Relaxed structures: TiVC2

In TiVC2, every C atom was replaced by Si or Ge. Each began in the structure of TiVC2, and the atoms and the lattice relaxed within its symmetry.

TiVC2 (R-3m), relaxed in LAK (VASP):
{"group": "R-3m", "cell": {"a": 3.012, "c": 14.812}, "sites": [["C", "6c", 0, 0, 0.2469], ["Ti", "3a", 0, 0, 0], ["V", "3b", 0, 0, 0.5]]}

TiVSi2 (R-3m), unstable to distortion according to a learned potential, relaxed in r2SCAN (VASP):
{"group": "R-3m", "cell": {"a": 3.493, "c": 17.494}, "sites": [["Si", "6c", 0, 0, 0.2458], ["Ti", "3a", 0, 0, 0], ["V", "3b", 0, 0, 0.5]]}

TiVSi2 (R-3m), unstable to distortion according to a learned potential, relaxed in PBE (GPAW):
{"group": "R-3m", "cell": {"a": 3.485, "c": 17.749}, "sites": [["Si", "6c", 0, 0, 0.2461], ["Ti", "3a", 0, 0, 0], ["V", "3b", 0, 0, 0.5]]}

TiVSi2 (R-3m), unstable to distortion according to a learned potential, relaxed in LAK (VASP):
{"group": "R-3m", "cell": {"a": 3.517, "c": 17.555}, "sites": [["Si", "6c", 0, 0, 0.2457], ["Ti", "3a", 0, 0, 0], ["V", "3b", 0, 0, 0.5]]}

TiVGe2 (R-3m), unstable to distortion according to a learned potential, relaxed in PBE (GPAW):
{"group": "R-3m", "cell": {"a": 3.571, "c": 18.068}, "sites": [["Ge", "6c", 0, 0, 0.2467], ["Ti", "3a", 0, 0, 0], ["V", "3b", 0, 0, 0.5]]}

TiVGe2 (R-3m), unstable to distortion according to a learned potential, relaxed in LAK (VASP):
{"group": "R-3m", "cell": {"a": 3.608, "c": 17.934}, "sites": [["Ge", "6c", 0, 0, 0.2464], ["Ti", "3a", 0, 0, 0], ["V", "3b", 0, 0, 0.5]]}
